Relaxed structures: CaPd2Cd

In CaPd2Cd, every Pd atom was replaced by Pt or Au. Each began in the structure of CaPd2Cd, and the atoms and the lattice relaxed within its symmetry.

CaPd2Cd (Fm-3m), relaxed in PBEsol (VASP):
{"group": "Fm-3m", "cell": {"a": 6.647}, "sites": [["Ca", "4b", 0, 0, 0.5], ["Cd", "4a", 0, 0, 0], ["Pd", "8c", 0.25, 0.25, 0.25]]}

CaPd2Cd (Fm-3m), relaxed in AM05 (Quantum ESPRESSO):
{"group": "Fm-3m", "cell": {"a": 6.648}, "sites": [["Ca", "4b", 0, 0, 0.5], ["Cd", "4a", 0, 0, 0], ["Pd", "8c", 0.25, 0.25, 0.25]]}

CaPd2Cd (Fm-3m), relaxed in r2SCAN (VASP):
{"group": "Fm-3m", "cell": {"a": 6.719}, "sites": [["Ca", "4b", 0, 0, 0.5], ["Cd", "4a", 0, 0, 0], ["Pd", "8c", 0.25, 0.25, 0.25]]}

CaPd2Cd (Fm-3m), relaxed in optB88-vdW (CP2K):
{"group": "Fm-3m", "cell": {"a": 6.769}, "sites": [["Ca", "4b", 0, 0, 0.5], ["Cd", "4a", 0, 0, 0], ["Pd", "8c", 0.25, 0.25, 0.25]]}

CaPt2Cd (Fm-3m), unstable to distortion according to a learned potential, relaxed in AM05 (Quantum ESPRESSO):
{"group": "Fm-3m", "cell": {"a": 6.631}, "sites": [["Ca", "4b", 0, 0, 0.5], ["Cd", "4a", 0, 0, 0], ["Pt", "8c", 0.25, 0.25, 0.25]]}

CaPt2Cd (Fm-3m), unstable to distortion according to a learned potential, relaxed in r2SCAN (VASP):
{"group": "Fm-3m", "cell": {"a": 6.707}, "sites": [["Ca", "4b", 0, 0, 0.5], ["Cd", "4a", 0, 0, 0], ["Pt", "8c", 0.25, 0.25, 0.25]]}

CaPt2Cd (Fm-3m), unstable to distortion according to a learned potential, relaxed in optB88-vdW (CP2K):
{"group": "Fm-3m", "cell": {"a": 6.757}, "sites": [["Ca", "4b", 0, 0, 0.5], ["Cd", "4a", 0, 0, 0], ["Pt", "8c", 0.25, 0.25, 0.25]]}

CaAu2Cd (Fm-3m), relaxed in PBEsol (VASP):
{"group": "Fm-3m", "cell": {"a": 6.877}, "sites": [["Au", "8c", 0.25, 0.25, 0.25], ["Ca", "4b", 0, 0, 0.5], ["Cd", "4a", 0, 0, 0]]}

CaAu2Cd (Fm-3m), relaxed in AM05 (Quantum ESPRESSO):
{"group": "Fm-3m", "cell": {"a": 6.884}, "sites": [["Au", "8c", 0.25, 0.25, 0.25], ["Ca", "4b", 0, 0, 0.5], ["Cd", "4a", 0, 0, 0]]}

CaAu2Cd (Fm-3m), relaxed in optB88-vdW (CP2K):
{"group": "Fm-3m", "cell": {"a": 7.004}, "sites": [["Au", "8c", 0.25, 0.25, 0.25], ["Ca", "4b", 0, 0, 0.5], ["Cd", "4a", 0, 0, 0]]}

CaAu2Cd (Fm-3m), held on the lattice of CaPd2Cd, relaxed in PBEsol (VASP):
{"group": "Fm-3m", "cell": {"a": 6.647}, "sites": [["Au", "8c", 0.25, 0.25, 0.25], ["Ca", "4b", 0, 0, 0.5], ["Cd", "4a", 0, 0, 0]]}

CaAu2Cd (Fm-3m), held on the lattice of CaPd2Cd, relaxed in AM05 (Quantum ESPRESSO):
{"group": "Fm-3m", "cell": {"a": 6.648}, "sites": [["Au", "8c", 0.25, 0.25, 0.25], ["Ca", "4b", 0, 0, 0.5], ["Cd", "4a", 0, 0, 0]]}

CaAu2Cd (Fm-3m), held on the lattice of CaPd2Cd, relaxed in optB88-vdW (CP2K):
{"group": "Fm-3m", "cell": {"a": 6.769}, "sites": [["Au", "8c", 0.25, 0.25, 0.25], ["Ca", "4b", 0, 0, 0.5], ["Cd", "4a", 0, 0, 0]]}
